Relaxed structures from a DFT study of Y on Ga's site in Ga2O3 (R-3c); neutral

They can include metastable forms, forms that only their symmetry keeps from distorting, and reference structures, such as a clean host or a free molecule. Many lattices were held, and may come from another functional.

A supercell with the defect (31 Ga, 48 O and 1 Y atoms), relaxed in r2SCAN:
80
Lattice="-4.9964 -8.6539 0 -9.9927 0 0 -4.9964 -2.8846 -8.9768" pbc="T T T"
Ga -14.99 -8.654 -8.676
Ga -10.004 -8.583 -8.713
Ga -12.423 -4.354 -8.713
Ga -7.552 -4.371 -8.713
O -8.884 -9.874 -7.892
O -9.22 -7.046 -7.862
O -11.487 -5.801 -7.864
O -14.099 -4.68 -7.891
O -9.273 -4.458 -7.861
O -6.996 -2.754 -7.891
O -14.063 -10.075 -7.831
O -11.724 -8.799 -7.843
O -16.684 -8.744 -7.831
O -14.224 -7.14 -7.83
O -6.501 -5.753 -7.844
O -11.754 -2.751 -7.843
Y -4.997 -2.887 -7.233
Ga -12.483 -7.222 -7.027
Ga -7.491 -7.199 -7.027
Ga -10.007 -2.887 -7.026
Ga -12.554 -10.083 -6.414
Ga -17.445 -10.05 -6.415
Ga -14.971 -5.832 -6.414
Ga -9.993 -5.77 -6.435
O -15.733 -10.227 -5.585
O -10.818 -10.198 -5.556
O -13.259 -8.515 -5.585
O -8.255 -8.509 -5.591
O -15.979 -7.226 -5.584
O -10.975 -7.213 -5.608
O -13.234 -5.91 -5.591
O -8.252 -5.9 -5.609
O -5.748 -4.272 -5.557
O -10.754 -4.2 -5.609
O -8.493 -2.895 -5.589
O -13.416 -2.843 -5.557
Ga -14.99 -8.655 -4.765
Ga -10.006 -8.653 -4.779
Ga -12.485 -4.319 -4.779
Ga -7.491 -4.339 -4.779
Ga -12.49 -7.202 -4.185
Ga -7.505 -7.215 -4.186
Ga -9.986 -2.891 -4.186
Ga -4.997 -2.884 -4.214
O -6.51 -8.653 -3.353
O -14.231 -7.342 -3.352
O -9.249 -7.336 -3.371
O -11.724 -5.628 -3.372
O -9.008 -4.342 -3.373
O -4.004 -4.313 -3.375
O -6.729 -3.03 -3.374
O -9.238 -1.309 -3.352
O -4.257 -1.31 -3.374
O -11.531 -8.642 -3.333
O -6.738 -5.664 -3.332
O -11.711 -2.999 -3.331
Ga -4.976 -5.761 -2.553
Ga -7.499 -1.465 -2.553
Ga -2.516 -1.428 -2.553
Ga -9.994 -5.77 -2.538
Ga -14.989 -8.654 -1.951
Ga -10.015 -8.648 -1.965
Ga -7.49 -4.351 -1.965
Ga -12.474 -4.312 -1.965
O -8.282 -8.794 -1.17
O -13.466 -5.741 -1.169
O -8.234 -2.779 -1.171
O -13.272 -8.779 -1.068
O -10.758 -7.078 -1.123
O -5.75 -7.109 -1.067
O -8.481 -5.778 -1.122
O -10.742 -4.458 -1.123
O -5.747 -4.458 -1.131
O -3.262 -2.752 -1.13
O -10.957 -1.425 -1.065
O -5.981 -1.45 -1.13
Ga -12.486 -7.168 -0.302
Ga -7.537 -7.229 -0.302
Ga -9.957 -2.913 -0.302
Ga -4.997 -2.886 -0.298

A supercell with the defect (63 Ga, 96 O and 1 Y atoms), relaxed in r2SCAN:
160
Lattice="9.9927 -5.7693 -4.4884 0 11.5386 -4.4884 9.9927 5.7693 4.4884" pbc="T T T"
Y 9.992 5.769 -7.23
Ga 10.006 2.828 -6.417
Ga 7.437 7.228 -6.417
Ga 12.533 7.252 -6.417
O 9.238 -1.56 -5.615
O 9 1.425 -5.604
O 11.749 2.75 -5.601
O 9.239 4.387 -5.554
O 6.499 5.757 -5.601
O 11.566 5.808 -5.554
O 9.172 7.113 -5.554
O 14.251 7.082 -5.604
O 6.726 8.801 -5.604
O 11.728 8.801 -5.601
O 16.716 8.781 -5.615
O 4.022 10.087 -5.615
Ga 10.006 0.017 -4.778
Ga 7.495 4.31 -4.77
Ga 12.504 4.336 -4.77
Ga 5.004 8.633 -4.778
Ga 9.977 8.662 -4.769
Ga 14.967 8.657 -4.778
Ga 9.981 -2.808 -4.227
Ga 7.489 1.435 -4.185
Ga 12.497 1.45 -4.196
Ga 4.999 5.761 -4.196
Ga 9.992 5.769 -4.202
Ga 14.997 5.768 -4.185
Ga 17.426 10.048 -4.228
Ga 2.57 10.068 -4.228
Ga 7.491 10.104 -4.185
Ga 12.481 10.098 -4.196
O 11.108 -4.103 -3.407
O 8.257 -3.022 -3.357
O 5.754 -1.302 -3.364
O 10.755 -1.271 -3.37
O 8.476 -0.001 -3.363
O 13.476 0.005 -3.373
O 5.748 1.312 -3.365
O 10.751 1.33 -3.369
O 13.252 3.019 -3.365
O 5.981 4.321 -3.365
O 10.982 4.336 -3.358
O 15.975 4.322 -3.365
O 3.259 5.635 -3.373
O 8.256 5.629 -3.358
O 18.235 5.634 -3.364
O 5.769 7.332 -3.37
O 10.739 7.343 -3.358
O 15.748 7.341 -3.363
O 3.514 8.629 -3.37
O 13.458 8.646 -3.369
O 18.474 8.662 -3.358
O 0.885 9.74 -3.407
O 15.709 9.95 -3.37
O 5.753 9.967 -3.363
O 10.744 9.967 -3.365
O 3.247 11.668 -3.358
O 8.255 11.674 -3.365
O 13.243 11.668 -3.374
O 17.984 11.671 -3.408
O 5.988 12.975 -3.364
O 8.241 2.998 -3.343
O 13.268 5.638 -3.343
O 8.468 8.672 -3.343
Ga 7.497 -1.441 -2.537
Ga 12.494 -1.437 -2.547
Ga 4.994 2.886 -2.542
Ga 9.993 2.895 -2.542
Ga 14.988 2.882 -2.542
Ga 2.501 7.206 -2.547
Ga 7.503 7.206 -2.542
Ga 12.481 7.207 -2.542
Ga 17.484 7.213 -2.537
Ga 4.996 11.535 -2.537
Ga 9.995 11.54 -2.542
Ga 14.982 11.538 -2.547
Ga 4.998 0 -1.953
Ga 14.97 0.002 -1.969
Ga 2.509 4.341 -1.969
Ga 17.486 4.328 -1.953
Ga 7.493 12.979 -1.953
Ga 12.497 12.964 -1.97
Ga 9.991 0.009 -1.946
Ga 7.496 4.325 -1.946
Ga 12.491 4.329 -1.946
Ga 14.981 8.648 -1.946
Ga 5.004 8.65 -1.946
Ga 9.989 8.654 -1.945
O 16.703 -0.137 -1.168
O 1.522 2.91 -1.168
O 11.751 14.534 -1.169
O 9.006 -1.433 -1.118
O 13.999 -1.436 -1.12
O 1.72 -0.121 -1.076
O 6.734 -0.127 -1.12
O 11.731 -0.123 -1.128
O 4.246 1.573 -1.123
O 9.233 1.576 -1.117
O 14.224 1.577 -1.138
O 19.229 1.551 -1.076
O 6.516 2.882 -1.117
O 11.504 2.891 -1.123
O 16.499 2.891 -1.123
O 4.245 4.201 -1.137
O 9.234 4.197 -1.116
O 14.231 4.202 -1.117
O 1.749 5.901 -1.12
O 6.743 5.899 -1.123
O 11.733 5.898 -1.116
O 16.728 5.896 -1.12
O 4.02 7.209 -1.128
O 9.01 7.212 -1.115
O 14.003 7.209 -1.117
O 6.74 8.523 -1.117
O 11.729 8.518 -1.123
O 16.723 8.516 -1.118
O 4.247 10.225 -1.118
O 9.23 10.224 -1.117
O 14.226 10.221 -1.128
O 6.514 11.539 -1.12
O 11.507 11.53 -1.138
O 9.232 12.844 -1.123
O 14.228 12.842 -1.12
O 9.027 15.877 -1.076
Ga 7.498 1.438 -0.295
Ga 12.487 1.446 -0.308
Ga 17.436 1.434 -0.305
Ga 2.516 1.49 -0.305
Ga 5 5.77 -0.307
Ga 9.992 5.769 -0.301
Ga 14.99 5.774 -0.295
Ga 7.489 10.095 -0.295
Ga 12.489 10.092 -0.307
Ga 10.025 14.383 -0.305
Ga 5.028 2.893 0.292
Ga 9.99 2.883 0.295
Ga 14.965 2.908 0.292
Ga 7.494 7.214 0.295
Ga 12.493 7.211 0.295
Ga 9.984 11.507 0.292
O 10.969 1.437 1.109
O 15.907 1.488 1.138
O 3.327 2.788 1.138
O 8.254 2.765 1.136
O 13.234 2.758 1.103
O 5.763 4.467 1.103
O 10.743 4.459 1.126
O 8.483 5.774 1.126
O 13.463 5.766 1.136
O 5.753 7.09 1.109
O 10.752 7.074 1.126
O 8.26 8.776 1.136
O 13.256 8.781 1.109
O 10.98 10.082 1.103
O 10.743 13.032 1.138
Ga 7.49 4.341 1.94
Ga 12.48 4.316 1.94
Ga 10.007 8.65 1.94
Ga 9.992 5.769 2.524

A supercell with the defect (31 Ga, 48 O and 1 Y atoms), relaxed in HSE06:
80
Lattice="-4.9859 -8.6358 0 -9.9717 0 0 -4.9859 -2.8786 -8.9693" pbc="T T T"
Ga -14.959 -8.636 -8.664
Ga -9.983 -8.566 -8.705
Ga -7.535 -4.361 -8.705
Ga -12.399 -4.344 -8.706
O -8.87 -9.862 -7.897
O -9.201 -7.033 -7.857
O -11.465 -5.787 -7.859
O -14.075 -4.661 -7.896
O -9.251 -4.447 -7.857
O -6.971 -2.747 -7.896
O -14.035 -10.055 -7.827
O -11.697 -8.777 -7.839
O -16.65 -8.723 -7.827
O -14.192 -7.125 -7.827
O -6.492 -5.74 -7.839
O -11.728 -2.749 -7.839
Y -4.987 -2.881 -7.206
Ga -12.456 -7.206 -7.029
Ga -7.476 -7.183 -7.029
Ga -9.986 -2.882 -7.029
Ga -12.53 -10.059 -6.41
Ga -17.406 -10.028 -6.41
Ga -14.941 -5.823 -6.41
Ga -9.973 -5.757 -6.428
O -15.701 -10.203 -5.584
O -10.797 -10.174 -5.554
O -13.233 -8.499 -5.584
O -8.24 -8.495 -5.591
O -15.943 -7.211 -5.583
O -10.951 -7.197 -5.606
O -13.208 -5.894 -5.591
O -8.236 -5.886 -5.607
O -5.738 -4.265 -5.555
O -10.732 -4.193 -5.607
O -8.472 -2.888 -5.59
O -13.385 -2.837 -5.554
Ga -14.959 -8.637 -4.768
Ga -9.985 -8.634 -4.782
Ga -12.458 -4.31 -4.782
Ga -7.476 -4.33 -4.781
Ga -12.464 -7.187 -4.182
Ga -7.489 -7.199 -4.182
Ga -9.966 -2.885 -4.182
Ga -4.987 -2.878 -4.2
O -6.5 -8.634 -3.355
O -14.2 -7.324 -3.354
O -9.228 -7.318 -3.372
O -11.698 -5.618 -3.372
O -8.992 -4.332 -3.373
O -3.998 -4.304 -3.374
O -6.715 -3.02 -3.373
O -9.218 -1.309 -3.354
O -4.246 -1.308 -3.373
O -11.508 -8.624 -3.333
O -6.722 -5.652 -3.333
O -11.687 -2.991 -3.332
Ga -4.965 -5.75 -2.558
Ga -7.485 -1.461 -2.558
Ga -2.51 -1.424 -2.558
Ga -9.973 -5.757 -2.542
Ga -9.996 -8.629 -1.962
Ga -12.447 -4.301 -1.961
Ga -7.474 -4.343 -1.961
Ga -14.958 -8.636 -1.949
O -8.267 -8.772 -1.174
O -13.434 -5.727 -1.174
O -8.217 -2.777 -1.176
O -13.243 -8.76 -1.077
O -10.739 -7.064 -1.124
O -5.739 -7.093 -1.077
O -8.46 -5.768 -1.123
O -10.719 -4.444 -1.124
O -5.736 -4.447 -1.131
O -3.256 -2.747 -1.129
O -10.935 -1.423 -1.075
O -5.968 -1.447 -1.129
Ga -12.464 -7.154 -0.312
Ga -7.518 -7.216 -0.312
Ga -9.936 -2.903 -0.312
Ga -4.987 -2.879 -0.303

A supercell with the defect (31 Ga, 48 O and 1 Y atoms), relaxed in PBEsol:
80
Lattice="-5.0039 -8.667 0 -10.0078 0 0 -5.0039 -2.889 -8.9679" pbc="T T T"
Ga -15.013 -8.667 -8.66
Ga -10.019 -8.597 -8.698
Ga -12.444 -4.359 -8.699
Ga -7.562 -4.376 -8.699
O -8.9 -9.895 -7.888
O -9.237 -7.055 -7.855
O -11.503 -5.809 -7.859
O -14.124 -4.682 -7.886
O -9.286 -4.466 -7.856
O -7 -2.755 -7.887
O -14.08 -10.09 -7.827
O -16.712 -8.76 -7.827
O -11.743 -8.812 -7.839
O -14.248 -7.146 -7.826
O -6.51 -5.762 -7.84
O -11.772 -2.753 -7.839
Y -5.005 -2.892 -7.224
Ga -12.503 -7.232 -7.032
Ga -7.502 -7.21 -7.032
Ga -10.021 -2.89 -7.031
Ga -17.472 -10.067 -6.403
Ga -12.57 -10.097 -6.403
Ga -14.996 -5.839 -6.402
Ga -10.009 -5.778 -6.423
O -15.756 -10.245 -5.584
O -10.829 -10.217 -5.558
O -13.278 -8.526 -5.584
O -8.267 -8.522 -5.589
O -16.005 -7.236 -5.582
O -10.994 -7.223 -5.605
O -13.253 -5.92 -5.589
O -8.263 -5.912 -5.607
O -5.758 -4.272 -5.559
O -10.77 -4.204 -5.607
O -13.442 -2.85 -5.558
O -8.507 -2.899 -5.587
Ga -15.013 -8.668 -4.773
Ga -10.022 -8.667 -4.786
Ga -12.504 -4.324 -4.786
Ga -7.502 -4.346 -4.785
Ga -12.508 -7.212 -4.176
Ga -7.517 -7.226 -4.176
Ga -10.001 -2.895 -4.176
Ga -5.005 -2.888 -4.202
O -6.518 -8.666 -3.354
O -14.253 -7.354 -3.353
O -9.264 -7.347 -3.371
O -11.743 -5.634 -3.371
O -9.02 -4.348 -3.373
O -4.01 -4.32 -3.375
O -6.74 -3.034 -3.374
O -9.254 -1.309 -3.353
O -4.263 -1.31 -3.374
O -11.545 -8.655 -3.334
O -6.749 -5.668 -3.333
O -11.73 -3.005 -3.332
Ga -4.985 -5.771 -2.561
Ga -7.511 -1.465 -2.562
Ga -2.518 -1.43 -2.561
Ga -10.009 -5.778 -2.546
Ga -10.03 -8.66 -1.958
Ga -7.502 -4.356 -1.957
Ga -12.493 -4.319 -1.957
Ga -15.012 -8.667 -1.945
O -8.292 -8.809 -1.172
O -13.489 -5.749 -1.17
O -8.246 -2.781 -1.173
O -13.289 -8.794 -1.074
O -10.774 -7.087 -1.124
O -5.759 -7.117 -1.073
O -8.496 -5.787 -1.123
O -10.757 -4.466 -1.125
O -5.755 -4.466 -1.133
O -3.266 -2.755 -1.132
O -5.992 -1.452 -1.131
O -10.977 -1.428 -1.07
Ga -12.506 -7.18 -0.312
Ga -7.547 -7.24 -0.313
Ga -9.973 -2.916 -0.312
Ga -5.005 -2.89 -0.309
